Crystal record: Ti2TaNbC3 (P21/m)

Ti2TaNbC3 was built from Ti2Nb2C3 (C2/m) by making a 2 + 2 superlattice of Nb and Ta (100) planes (on the ordered crystal's own axes).

How was it computed?
We optimised the atoms and lattice with plane-wave r2SCAN in VASP, keeping the symmetry. For comparison we relaxed it with PBEsol (VASP) and the machine-learned potential PET-OMAD-S.

Computing times, on virtual CPUs of a shared Intel Xeon server
Method | k-points | One run
r2SCAN (VASP) | 10×6×3 | not given
r2SCAN (GPAW) | 10×6×3 | 6.9 min on 8 CPUs
PBEsol (VASP) | 10×6×3 | not given
PET-OMAD-S | n/a | under 1 s on 1 CPU
One run is the wall time to compute the 14-atom cell from scratch, at fixed geometry with those k-points, plus any analysis of its bands, orbitals and charges, which differs between methods.

The formation energy's elemental references include diamond-cubic C. The density of states is a broadened average over interpolated bands, and can be 20% or more from the value at the Fermi level itself.

What does the calculation predict?
Method | Formation energy (eV/atom) | Volume per atom (Å³) | Bulk modulus (GPa) | Density of states within 0.4 eV of E_F (states/eV per atom)
r2SCAN | −0.881 | 12.01 | n/a | 0.36
PBEsol | −0.805 | 11.74 | n/a | 0.38
PET-OMAD-S | −0.824 | 11.76 | 218 | n/a

It has no band gap in r2SCAN, and the states at the Fermi level are mainly Ti d, Nb d and Ta d.

What is known of its stability?
At 0 K, PET-OMAD-S finds no imaginary vibration in a supercell of 56 atoms.

Where are the atoms?
The crystal is monoclinic (P21/m). Its primitive cell in extended XYZ format, in Å:
14
Lattice="3.1162 0 0 0 5.3709 -0.0171 0 -1.692 10.0544" pbc="T T T"
C 0 0.009 0.005
C 1.558 4.516 5.005
C 0 3.613 2.508
C 1.558 2.777 7.533
C 1.558 0.912 2.503
C 0 0.055 7.531
Ti 0 -0.028 3.756
Ti 1.558 -0.874 8.784
Ti 1.558 4.553 1.254
Ti 0 3.707 6.281
Ta 0 1.745 1.306
Ta 1.558 2.78 3.704
Nb 1.558 0.897 6.337
Nb 0 1.936 8.727